LiNbS2 (P-3m1)

This crystal was derived from LiNbS2 (P63/mmc) by rearranging the Li and Nb atoms into a pattern of space group P-3m1.

GPAW relaxed the cell in PBEsol, with GPAW's PBE PAW data sets, plane waves to 450 eV, Gaussian smearing of 0.1 eV. A copy was also relaxed with the machine-learned potential SevenNet-0.

Computing times, on virtual CPUs of a shared server
Method | k-points | One run
PBEsol (GPAW) | 12×12×2 | 2.1 min on 6 CPUs
SevenNet-0 | n/a | under 1 s on 1 CPU
One run is the wall time to compute the 16-atom cell from scratch, at fixed geometry with those k-points, plus any analysis of its bands, orbitals and charges, which differs between methods.

A machine-learned potential finds that this structure, once disturbed, distorts and gains at least 12 meV per atom. The density of states is a broadened average over interpolated bands, and can be 20% or more from the value at the Fermi level itself. The formation energy's elemental references include the S8 molecule.

data_LiNbS2
_symmetry_space_group_name_H-M 'P-3m1'
_symmetry_Int_Tables_number 164
_cell_length_a 3.29
_cell_length_b 3.29
_cell_length_c 26.83
_cell_angle_alpha 90
_cell_angle_beta 90
_cell_angle_gamma 120
loop_
_atom_site_label
_atom_site_fract_x
_atom_site_fract_y
_atom_site_fract_z
Li1 0 0 0
Li2 0 0 0.5
Nb1 0 0 0.2573
S1 0.3333 0.6667 0.0635
S2 0.6667 0.3333 0.4378
S3 0.3333 0.6667 0.1991
S4 0.6667 0.3333 0.3195
Li3 0 0 0.1192
Nb2 0 0 0.3785

At 0 K, SevenNet-0 finds it unstable, with imaginary vibration in a supercell of 64 atoms (down to 30i cm⁻¹). In PBEsol another ordering, of space group P63/mmc, lies 287 meV/atom lower.

Formation energy (eV/atom): PBEsol gives −1.146, SevenNet-0 gives −1.035
Volume per atom (Å³): PBEsol gives 15.72, SevenNet-0 gives 15.89
Bulk modulus (GPa): SevenNet-0 gives 65
Density of states within 0.4 eV of E_F (states/eV per atom): PBEsol gives 0.33

It has no band gap in PBEsol, and the states at the Fermi level are mainly Nb d and S p.